Relaxed structures: Ba2Ir3O8

Biaxial strain was applied to Ba2Ir3O8 in the (001) plane. Positive strain is tensile. Indices refer to the conventional cell of the ordered crystal (C2/m). The atoms and the rest of the lattice relaxed, so that the only stress is the imposed one.

Ba2Ir3O8 (C2/m), relaxed in PBEsol (VASP):
{"group": "C2/m", "cell": {"a": 11.768, "b": 6.449, "c": 5.453, "beta": 110.58}, "sites": [["Ba", "4i", 0.2167, 0.5, 0.1722], ["Ir", "2a", 0, 0, 0], ["Ir", "4h", 0, 0.2534, 0.5], ["O", "4i", 0.0863, 0, 0.4054], ["O", "4i", 0.0964, 0.5, 0.472], ["O", "8j", 0.0909, 0.2148, 0.8809]]}

Ba2Ir3O8 (C2/m), -1.2% biaxial strain in the (001) plane, relaxed in r2SCAN (VASP):
{"group": "C2/m", "cell": {"a": 11.787, "b": 6.394, "c": 5.514, "beta": 109.99}, "sites": [["Ba", "4i", 0.2163, 0.5, 0.1737], ["Ir", "2a", 0, 0, 0], ["Ir", "4h", 0, 0.2532, 0.5], ["O", "4i", 0.0885, 0, 0.4028], ["O", "4i", 0.0986, 0.5, 0.4764], ["O", "8j", 0.0897, 0.2163, 0.8766]]}

Ba2Ir3O8 (C2/m), -1.2% biaxial strain in the (001) plane, relaxed in PBEsol (VASP):
{"group": "C2/m", "cell": {"a": 11.627, "b": 6.371, "c": 5.501, "beta": 110.12}, "sites": [["Ba", "4i", 0.2167, 0.5, 0.1733], ["Ir", "2a", 0, 0, 0], ["Ir", "4h", 0, 0.2528, 0.5], ["O", "4i", 0.088, 0, 0.4022], ["O", "4i", 0.0982, 0.5, 0.4726], ["O", "8j", 0.0905, 0.2168, 0.8769]]}

Ba2Ir3O8 (C2/m), +1.2% biaxial strain in the (001) plane, relaxed in r2SCAN (VASP):
{"group": "C2/m", "cell": {"a": 12.073, "b": 6.549, "c": 5.42, "beta": 111.04}, "sites": [["Ba", "4i", 0.2158, 0.5, 0.1711], ["Ir", "2a", 0, 0, 0], ["Ir", "4h", 0, 0.2543, 0.5], ["O", "4i", 0.0856, 0, 0.4096], ["O", "4i", 0.0956, 0.5, 0.4778], ["O", "8j", 0.0904, 0.2122, 0.8851]]}

Ba2Ir3O8 (C2/m), +1.2% biaxial strain in the (001) plane, relaxed in PBEsol (VASP):
{"group": "C2/m", "cell": {"a": 11.909, "b": 6.526, "c": 5.407, "beta": 111.13}, "sites": [["Ba", "4i", 0.2163, 0.5, 0.1708], ["Ir", "2a", 0, 0, 0], ["Ir", "4h", 0, 0.2539, 0.5], ["O", "4i", 0.0849, 0, 0.4088], ["O", "4i", 0.0949, 0.5, 0.4728], ["O", "8j", 0.0911, 0.2128, 0.8852]]}

Ba2Ir3O8 (C2/m), +2.4% biaxial strain in the (001) plane, relaxed in r2SCAN (VASP):
{"group": "C2/m", "cell": {"a": 12.217, "b": 6.627, "c": 5.376, "beta": 111.67}, "sites": [["Ba", "4i", 0.2152, 0.5, 0.1692], ["Ir", "2a", 0, 0, 0], ["Ir", "4h", 0, 0.2548, 0.5], ["O", "4i", 0.0845, 0, 0.4134], ["O", "4i", 0.0946, 0.5, 0.4799], ["O", "8j", 0.0905, 0.2103, 0.8896]]}

Ba2Ir3O8 (C2/m), +2.4% biaxial strain in the (001) plane, relaxed in PBEsol (VASP):
{"group": "C2/m", "cell": {"a": 12.051, "b": 6.604, "c": 5.364, "beta": 111.76}, "sites": [["Ba", "4i", 0.2156, 0.5, 0.169], ["Ir", "2a", 0, 0, 0], ["Ir", "4h", 0, 0.2544, 0.5], ["O", "4i", 0.0838, 0, 0.4125], ["O", "4i", 0.0938, 0.5, 0.4744], ["O", "8j", 0.0913, 0.2109, 0.8897]]}

Ba2Ir3O8 (C2/m), +2.4% biaxial strain in the (001) plane, other dimensions held, relaxed in r2SCAN (VASP):
{"group": "C2/m", "cell": {"a": 12.217, "b": 6.627, "c": 5.482, "beta": 110.93}, "sites": [["Ba", "4i", 0.2151, 0.5, 0.1701], ["Ir", "2a", 0, 0, 0], ["Ir", "4h", 0, 0.2541, 0.5], ["O", "4i", 0.0839, 0, 0.4084], ["O", "4i", 0.0929, 0.5, 0.4724], ["O", "8j", 0.089, 0.2112, 0.8826]]}

Ba2Ir3O8 (C2/m), +2.4% biaxial strain in the (001) plane, other dimensions held, relaxed in PBEsol (VASP):
{"group": "C2/m", "cell": {"a": 12.051, "b": 6.604, "c": 5.469, "beta": 111.03}, "sites": [["Ba", "4i", 0.2156, 0.5, 0.1698], ["Ir", "2a", 0, 0, 0], ["Ir", "4h", 0, 0.2537, 0.5], ["O", "4i", 0.0831, 0, 0.4075], ["O", "4i", 0.0921, 0.5, 0.4673], ["O", "8j", 0.0898, 0.2116, 0.8827]]}
